Relaxed structures: Zr3GeO8

In Zr3GeO8, one Zr atom in 6 (4-fold site) was replaced by Nb or Ta. All runs used one cell of 24 atoms, in which the atoms and the lattice relaxed.

Zr3GeO8 (I-42m), relaxed in PBE (VASP):
{"group": "I-42m", "cell": {"a": 5.049, "c": 10.584}, "sites": [["Ge", "2a", 0, 0, 0], ["O", "8i", 0.1963, 0.1963, 0.6603], ["O", "8i", 0.2148, 0.2148, 0.9114], ["Zr", "2b", 0, 0, 0.5], ["Zr", "4d", 0, 0.5, 0.25]]}

Nb substituting for Zr (4-fold site) in Zr3GeO8 (I-42m), 1 in 6, spin-polarized, relaxed in PBE (VASP):
24
Lattice="-2.5114 -2.5158 -5.2849 -2.5114 -2.5158 5.2849 -5.0458 5.0547 0" pbc="T T T"
O -3.998 -0.928 -3.557
O -6.04 0.971 -3.6
Zr -5.029 -2.51 -2.627
Zr -7.551 0.017 -2.635
Nb -2.517 0.006 -2.605
O -6.581 -1.509 -1.694
O -1.56 -1.48 -1.719
O -8.522 1.543 -1.694
O -3.474 1.492 -1.719
O -6.07 1.163 -0.95
O -4.024 -1.138 -0.927
Zr -7.525 -2.506 0.005
Zr -2.532 -2.514 0.005
Ge -5.041 0.024 -0.007
O -6.199 -0.975 0.93
O -1.143 -1.024 0.934
O -8.904 1.009 0.93
O -3.891 1.035 0.934
O -3.548 -1.576 1.728
O -6.552 1.579 1.685
Zr -7.551 0.017 2.611
O -6.522 1.387 4.335
O -3.521 -1.366 4.358
Ge -7.55 2.526 5.277

Ta substituting for Zr (4-fold site) in Zr3GeO8 (I-42m), 1 in 6, spin-polarized, relaxed in PBE (VASP):
24
Lattice="-2.5125 -2.5182 -5.2831 -2.5125 -2.5182 5.2831 -5.0456 5.0569 0" pbc="T T T"
O -3.993 -0.918 -3.552
O -6.043 0.974 -3.606
Zr -5.03 -2.513 -2.626
Zr -7.553 0.015 -2.635
Ta -2.518 0.005 -2.608
O -6.581 -1.505 -1.683
O -1.574 -1.483 -1.724
O -8.524 1.536 -1.683
O -3.461 1.493 -1.724
O -6.06 1.171 -0.95
O -4.014 -1.126 -0.936
Zr -7.53 -2.503 0.004
Zr -2.53 -2.523 0.004
Ge -5.038 0.026 -0.006
Ge -5.043 5.042 -0.006
O -6.185 -0.985 0.937
O -1.155 -1.019 0.937
O -8.921 1.016 0.937
O -3.88 1.03 0.937
O -3.555 -1.59 1.731
O -6.55 1.575 1.677
Zr -7.553 0.015 2.612
O -3.534 -1.381 4.347
O -6.533 1.378 4.333
